Relaxed structures: HfTi4Se8Te2

One point defect at a time was put into HfTi4Se8Te2: Ti interstitial; Te interstitial; H interstitial. The perfect cell has 45 atoms. Its lattice was held, and the atoms relaxed.

A neutral Ti interstitial in HfTi4Se8Te2 (P-3m1), 45-atom cell, relaxed in r2SCAN+D3(BJ):
{"group": "P31m", "cell": {"a": 6.26, "c": 30.849}, "sites": [["Hf", "1a", 0, 0, 0.5012], ["Hf", "2b", "1/3", "2/3", 0.498], ["Se", "3c", 0, 0.3332, 0.7586], ["Se", "3c", 0, 0.3333, 0.3383], ["Se", "3c", 0, 0.3333, 0.1448], ["Se", "3c", 0, 0.3335, 0.9514], ["Se", "3c", 0, 0.6588, 0.6606], ["Se", "3c", 0, 0.6666, 0.2417], ["Se", "3c", 0, 0.6667, 0.0483], ["Se", "3c", 0, 0.6669, 0.8549], ["Te", "3c", 0, 0.3448, 0.5615], ["Te", "3c", 0, 0.6697, 0.438], ["Ti", "1a", 0, 0, 0.0965], ["Ti", "1a", 0, 0, 0.2896], ["Ti", "1a", 0, 0, 0.6182], ["Ti", "1a", 0, 0, 0.7091], ["Ti", "1a", 0, 0, 0.9034], ["Ti", "2b", "1/3", "2/3", 0.0965], ["Ti", "2b", "1/3", "2/3", 0.2898], ["Ti", "2b", "1/3", "2/3", 0.7126], ["Ti", "2b", "1/3", "2/3", 0.9032]]}

A neutral Ti interstitial in HfTi4Se8Te2 (P-3m1), 45-atom cell, relaxed in rVV10:
{"group": "P31m", "cell": {"a": 6.333, "c": 31.005}, "sites": [["Hf", "1a", 0, 0, 0.5002], ["Hf", "2b", "1/3", "2/3", 0.4969], ["Se", "3c", 0, 0.3329, 0.7607], ["Se", "3c", 0, 0.3333, 0.338], ["Se", "3c", 0, 0.3333, 0.1453], ["Se", "3c", 0, 0.3336, 0.9528], ["Se", "3c", 0, 0.6584, 0.6613], ["Se", "3c", 0, 0.6666, 0.24], ["Se", "3c", 0, 0.6667, 0.0474], ["Se", "3c", 0, 0.6669, 0.8549], ["Te", "3c", 0, 0.3451, 0.5615], ["Te", "3c", 0, 0.6697, 0.436], ["Ti", "1a", 0, 0, 0.0964], ["Ti", "1a", 0, 0, 0.2885], ["Ti", "1a", 0, 0, 0.6187], ["Ti", "1a", 0, 0, 0.7109], ["Ti", "1a", 0, 0, 0.9042], ["Ti", "2b", "1/3", "2/3", 0.0964], ["Ti", "2b", "1/3", "2/3", 0.2887], ["Ti", "2b", "1/3", "2/3", 0.714], ["Ti", "2b", "1/3", "2/3", 0.9039]]}

A neutral Te interstitial in HfTi4Se8Te2 (P-3m1), 45-atom cell, relaxed in r2SCAN+D3(BJ):
46
Lattice="0 6.2602 0 -5.4215 3.1301 0 0 0 30.8486" pbc="T T T"
Se -1.847 1.147 1.304
Se -3.653 4.277 1.304
Se -0.039 4.276 1.304
Ti -0.036 0.102 2.771
Ti -1.844 3.234 2.778
Ti -3.652 6.361 2.778
Se -3.66 2.194 4.246
Se -0.055 2.195 4.251
Se -1.859 5.331 4.251
Se -3.918 4.26 6.992
Se -0.157 4.514 6.992
Se -1.999 1.235 7.154
Ti -1.867 3.479 8.33
Ti -3.877 6.259 8.33
Ti -0.224 0.21 8.818
Se -3.544 2.127 9.803
Se -0.201 2.547 9.989
Se -2.236 5.281 9.989
Te -5.081 3.014 11.572
Te -1.383 0.879 14.111
Te -3.134 4.012 14.127
Te -4.972 7.089 14.127
Hf -4.971 2.951 15.999
Hf -1.359 2.961 16.045
Hf -3.174 6.077 16.045
Te -3.179 1.916 17.911
Te -4.986 5.03 17.916
Te -1.358 5.054 17.916
Se -1.509 0.952 20.769
Se -3.315 4.081 20.767
Se -5.122 7.211 20.767
Ti -5.132 3.043 22.252
Ti -1.517 3.043 22.252
Ti -3.324 6.174 22.252
Se -3.329 2.003 23.717
Se -5.135 5.132 23.716
Se -1.521 5.132 23.716
Se -1.678 1.05 26.461
Se -3.485 4.18 26.461
Se -5.293 7.31 26.461
Ti -5.296 3.139 27.934
Ti -1.682 3.139 27.934
Ti -3.489 6.269 27.934
Se -3.497 2.1 29.406
Se -5.304 5.23 29.406
Se -1.69 5.23 29.406

A neutral Te interstitial in HfTi4Se8Te2 (P-3m1), 45-atom cell, relaxed in rVV10:
46
Lattice="0 6.3328 0 -5.4844 3.1664 0 0 0 31.0048" pbc="T T T"
Se -1.853 1.152 1.291
Se -3.679 4.318 1.291
Se -0.024 4.316 1.291
Ti -0.029 0.098 2.783
Ti -1.857 3.267 2.795
Ti -3.687 6.43 2.795
Se -3.687 2.21 4.284
Se -0.042 2.21 4.291
Se -1.864 5.386 4.291
Se -3.933 4.297 6.999
Se -0.133 4.547 6.999
Se -2.003 1.238 7.169
Ti -1.861 3.515 8.374
Ti -3.904 6.309 8.374
Ti -0.204 0.2 8.837
Se -3.548 2.13 9.866
Se -0.175 2.573 10.065
Se -2.245 5.321 10.065
Te -5.156 3.059 11.635
Te -1.437 0.911 14.149
Te -3.188 4.08 14.158
Te -5.057 7.177 14.158
Hf -5.054 3 16.06
Hf -1.4 3.012 16.119
Hf -3.238 6.162 16.119
Te -3.243 1.954 18.016
Te -5.07 5.1 18.021
Te -1.397 5.129 18.021
Se -1.538 0.97 20.866
Se -3.364 4.135 20.864
Se -5.193 7.301 20.864
Ti -5.203 3.085 22.373
Ti -1.546 3.084 22.374
Ti -3.373 6.252 22.374
Se -3.379 2.033 23.866
Se -5.206 5.198 23.865
Se -1.55 5.198 23.865
Se -1.696 1.061 26.582
Se -3.524 4.227 26.582
Se -5.353 7.394 26.582
Ti -5.355 3.173 28.081
Ti -1.699 3.173 28.081
Ti -3.527 6.34 28.081
Se -3.537 2.123 29.579
Se -5.365 5.29 29.579
Se -1.708 5.29 29.579

A neutral H interstitial in HfTi4Se8Te2 (P-3m1), 45-atom cell, relaxed in r2SCAN+D3(BJ):
{"group": "P31m", "cell": {"a": 6.26, "c": 30.849}, "sites": [["H", "1a", 0, 0, 0.5144], ["Hf", "3c", 0, 0.3101, 0.5009], ["Se", "1a", 0, 0, 0.0476], ["Se", "1a", 0, 0, 0.2391], ["Se", "1a", 0, 0, 0.6644], ["Se", "1a", 0, 0, 0.8561], ["Se", "2b", "1/3", "2/3", 0.0476], ["Se", "2b", "1/3", "2/3", 0.2389], ["Se", "2b", "1/3", "2/3", 0.6649], ["Se", "2b", "1/3", "2/3", 0.8561], ["Se", "3c", 0, 0.6656, 0.3354], ["Se", "3c", 0, 0.6667, 0.144], ["Se", "3c", 0, 0.6667, 0.9525], ["Se", "3c", 0, 0.6668, 0.7612], ["Te", "1a", 0, 0, 0.4304], ["Te", "2b", "1/3", "2/3", 0.4408], ["Te", "3c", 0, 0.6505, 0.5638], ["Ti", "3c", 0, 0.3333, 0.9043], ["Ti", "3c", 0, 0.3333, 0.0958], ["Ti", "3c", 0, 0.3334, 0.287], ["Ti", "3c", 0, 0.3334, 0.7131]]}

A neutral H interstitial in HfTi4Se8Te2 (P-3m1), 45-atom cell, relaxed in rVV10:
{"group": "P31m", "cell": {"a": 6.333, "c": 31.005}, "sites": [["H", "1a", 0, 0, 0.5141], ["Hf", "3c", 0, 0.3104, 0.5009], ["Se", "1a", 0, 0, 0.0468], ["Se", "1a", 0, 0, 0.2383], ["Se", "1a", 0, 0, 0.6638], ["Se", "1a", 0, 0, 0.8556], ["Se", "2b", "1/3", "2/3", 0.0468], ["Se", "2b", "1/3", "2/3", 0.2381], ["Se", "2b", "1/3", "2/3", 0.6643], ["Se", "2b", "1/3", "2/3", 0.8556], ["Se", "3c", 0, 0.6655, 0.3361], ["Se", "3c", 0, 0.6667, 0.1446], ["Se", "3c", 0, 0.6667, 0.9534], ["Se", "3c", 0, 0.6668, 0.762], ["Te", "1a", 0, 0, 0.4294], ["Te", "2b", "1/3", "2/3", 0.4398], ["Te", "3c", 0, 0.651, 0.5647], ["Ti", "3c", 0, 0.3333, 0.287], ["Ti", "3c", 0, 0.3333, 0.0957], ["Ti", "3c", 0, 0.3333, 0.9045], ["Ti", "3c", 0, 0.3334, 0.7132]]}
